Relaxed structures: YIrPtSi2

Films of YIrPtSi2 with (100) faces were cut to different thicknesses. Each has the bulk's composition, and bare surfaces. Indices refer to the conventional cell of the ordered crystal (P4/nmm). The in-plane lattice was held at the bulk's, and all atoms relaxed.

YIrPtSi2 (P4/nmm), relaxed in PBEsol:
{"group": "P4/nmm", "origin": 2, "cell": {"a": 4.089, "c": 9.888}, "sites": [["Ir", "2a", 0.25, 0.75, 0], ["Pt", "2c", 0.25, 0.25, 0.3704], ["Si", "2b", 0.25, 0.75, 0.5], ["Si", "2c", 0.25, 0.25, 0.1287], ["Y", "2c", 0.25, 0.25, 0.7489]]}

The (100) surface of YIrPtSi2 (P4/nmm), 4.1 Å film, relaxed in r2SCAN:
10
Lattice="4.1076 0 0 0 9.9397 0 0 0 15.0447" pbc="T T F"
Si 2.054 5.062 6.314
Si 0 1.271 6.423
Pt 0 3.779 6.499
Ir 2.054 0.191 6.65
Y 0 7.36 6.753
Y 2.054 2.579 8.292
Ir 0 9.749 8.395
Pt 2.054 6.161 8.546
Si 2.054 8.669 8.621
Si 0 4.877 8.731

The (100) surface of YIrPtSi2 (P4/nmm), 4.1 Å film, relaxed in PBEsol:
10
Lattice="4.0895 0 0 0 9.8883 0 0 0 15.0447" pbc="T T F"
Si 2.045 5.043 6.336
Si 0 1.26 6.397
Pt 0 3.753 6.492
Ir 2.045 0.157 6.644
Y 0 7.359 6.78
Y 2.045 2.53 8.264
Ir 0 9.731 8.4
Pt 2.045 6.135 8.553
Si 2.045 8.628 8.648
Si 0 4.845 8.709

The (100) surface of YIrPtSi2 (P4/nmm), 6.1 Å film, relaxed in r2SCAN:
15
Lattice="4.1076 0 0 0 9.9397 0 0 0 17.0895" pbc="T T F"
Si 0 1.181 6.404
Si 2.054 4.975 6.383
Pt 0 3.71 6.527
Ir 2.054 0.077 6.629
Y 0 7.51 6.604
Y 2.054 2.441 8.545
Si 0 4.964 8.545
Pt 2.054 6.238 8.545
Si 2.054 8.656 8.545
Ir 0 9.868 8.545
Ir 2.054 0.077 10.461
Y 0 7.51 10.485
Pt 0 3.71 10.563
Si 0 1.181 10.685
Si 2.054 4.975 10.707

The (100) surface of YIrPtSi2 (P4/nmm), 6.1 Å film, relaxed in PBEsol:
15
Lattice="4.0895 0 0 0 9.8883 0 0 0 17.0895" pbc="T T F"
Si 0 1.205 6.422
Si 2.045 4.958 6.37
Pt 0 3.687 6.514
Ir 2.045 0.078 6.642
Y 0 7.457 6.63
Y 2.045 2.442 8.545
Si 0 4.916 8.545
Pt 2.045 6.187 8.545
Si 2.045 8.593 8.545
Ir 0 9.82 8.545
Ir 2.045 0.078 10.448
Y 0 7.457 10.46
Pt 0 3.687 10.576
Si 0 1.205 10.667
Si 2.045 4.958 10.72

The (100) surface of YIrPtSi2 (P4/nmm), 8.2 Å film, relaxed in r2SCAN:
20
Lattice="4.1076 0 0 0 9.9397 0 0 0 19.1342" pbc="T T F"
Si 2.054 5.043 6.336
Si 0 1.151 6.402
Pt 0 3.716 6.449
Y 0 7.476 6.615
Ir 2.054 0.046 6.655
Y 2.054 2.497 8.418
Si 0 4.95 8.479
Pt 2.054 6.23 8.568
Si 2.054 8.641 8.596
Ir 0 9.889 8.576
Si 0 1.298 10.538
Ir 2.054 0.05 10.558
Pt 0 3.71 10.566
Si 2.054 4.99 10.655
Y 0 7.442 10.717
Y 2.054 2.463 12.52
Ir 0 9.894 12.479
Pt 2.054 6.224 12.685
Si 2.054 8.788 12.732
Si 0 4.897 12.798

The (100) surface of YIrPtSi2 (P4/nmm), 8.2 Å film, relaxed in PBEsol:
20
Lattice="4.0895 0 0 0 9.8883 0 0 0 19.1342" pbc="T T F"
Si 2.045 5.009 6.342
Si 0 1.166 6.427
Pt 0 3.678 6.447
Y 0 7.451 6.645
Ir 2.045 0.035 6.67
Y 2.045 2.487 8.437
Si 0 4.915 8.477
Pt 2.045 6.184 8.562
Si 2.045 8.579 8.606
Ir 0 9.842 8.58
Si 0 1.31 10.528
Ir 2.045 0.047 10.554
Pt 0 3.704 10.572
Si 2.045 4.973 10.657
Y 0 7.401 10.697
Y 2.045 2.437 12.49
Ir 0 9.853 12.464
Pt 2.045 6.211 12.687
Si 2.045 8.722 12.707
Si 0 4.879 12.792

The (100) surface of YIrPtSi2 (P4/nmm), 10.2 Å film, relaxed in r2SCAN:
25
Lattice="4.1076 0 0 0 9.9397 0 0 0 21.179" pbc="T T F"
Si 2.054 4.94 6.332
Si 0 1.051 6.357
Pt 0 3.601 6.418
Y 0 7.711 6.547
Ir 2.054 0.007 6.689
Si 0 4.946 8.407
Pt 2.054 6.243 8.43
Y 2.054 2.472 8.472
Si 2.054 8.654 8.639
Ir 0 9.928 8.617
Ir 2.054 0.056 10.589
Si 0 1.354 10.589
Pt 0 3.793 10.589
Si 2.054 5.068 10.589
Y 0 7.395 10.589
Si 2.054 8.654 12.54
Ir 0 9.928 12.562
Y 2.054 2.472 12.707
Pt 2.054 6.243 12.749
Si 0 4.946 12.772
Ir 2.054 0.007 14.49
Y 0 7.711 14.632
Si 0 1.051 14.822
Pt 0 3.601 14.761
Si 2.054 4.94 14.847

The (100) surface of YIrPtSi2 (P4/nmm), 10.2 Å film, relaxed in PBEsol:
25
Lattice="4.0895 0 0 0 9.8883 0 0 0 21.179" pbc="T T F"
Si 2.045 4.916 6.329
Si 0 1.092 6.405
Pt 0 3.59 6.418
Y 0 7.638 6.604
Ir 2.045 0.009 6.71
Si 0 4.909 8.422
Pt 2.045 6.199 8.436
Y 2.045 2.469 8.496
Ir 0 9.881 8.624
Si 2.045 8.591 8.654
Ir 2.045 0.056 10.589
Si 0 1.361 10.589
Pt 0 3.769 10.589
Si 2.045 5.041 10.589
Y 0 7.352 10.589
Si 2.045 8.591 12.525
Ir 0 9.881 12.555
Y 2.045 2.469 12.683
Pt 2.045 6.199 12.743
Si 0 4.909 12.757
Ir 2.045 0.009 14.469
Y 0 7.638 14.575
Si 0 1.092 14.774
Pt 0 3.59 14.761
Si 2.045 4.916 14.85
